Relaxed structures: Fe3CoNi2

In Fe3CoNi2, every Ni atom was replaced by Mn, Pd or Pt. Each began in the structure of Fe3CoNi2, and the atoms and the lattice relaxed within its symmetry.

Fe3CoNi2 (P4/mmm), spin-polarized, relaxed in r2SCAN:
{"group": "P4/mmm", "cell": {"a": 2.504, "c": 10.727}, "sites": [["Co", "1c", 0.5, 0.5, 0], ["Fe", "1b", 0, 0, 0.5], ["Fe", "2g", 0, 0, 0.1696], ["Ni", "2h", 0.5, 0.5, 0.3343]]}

Fe3CoPd2 (P4/mmm), spin-polarized, relaxed in r2SCAN:
{"group": "P4/mmm", "cell": {"a": 2.758, "c": 10.25}, "sites": [["Co", "1c", 0.5, 0.5, 0], ["Fe", "1b", 0, 0, 0.5], ["Fe", "2g", 0, 0, 0.1441], ["Pd", "2h", 0.5, 0.5, 0.3193]]}

Fe3CoPt2 (P4/mmm), spin-polarized, relaxed in r2SCAN:
{"group": "P4/mmm", "cell": {"a": 2.776, "c": 10.22}, "sites": [["Co", "1c", 0.5, 0.5, 0], ["Fe", "1b", 0, 0, 0.5], ["Fe", "2g", 0, 0, 0.1439], ["Pt", "2h", 0.5, 0.5, 0.3178]]}

Fe3CoPt2 (P4/mmm), spin-polarized, relaxed in HISS (doubtful: it relaxed to a cell whose proportions differ from the given one's by over 8%):
{"group": "P4/mmm", "cell": {"a": 2.869, "c": 9.994}, "sites": [["Co", "1c", 0.5, 0.5, 0], ["Fe", "1b", 0, 0, 0.5], ["Fe", "2g", 0, 0, 0.1452], ["Pt", "2h", 0.5, 0.5, 0.306]]}

Fe3CoPd2 (P4/mmm), held on the lattice of Fe3CoNi2, spin-polarized, relaxed in PBEsol:
{"group": "P4/mmm", "cell": {"a": 2.477, "c": 10.549}, "sites": [["Co", "1c", 0.5, 0.5, 0], ["Fe", "1b", 0, 0, 0.5], ["Fe", "2g", 0, 0, 0.1481], ["Pd", "2h", 0.5, 0.5, 0.3243]]}

Fe3CoPd2 (P4/mmm), held on the lattice of Fe3CoNi2, spin-polarized, relaxed in r2SCAN (doubtful):
{"group": "P4/mmm", "cell": {"a": 2.504, "c": 10.725}, "sites": [["Co", "1c", 0.5, 0.5, 0], ["Fe", "1b", 0, 0, 0.5], ["Fe", "2g", 0, 0, 0.1488], ["Pd", "2h", 0.5, 0.5, 0.3244]]}
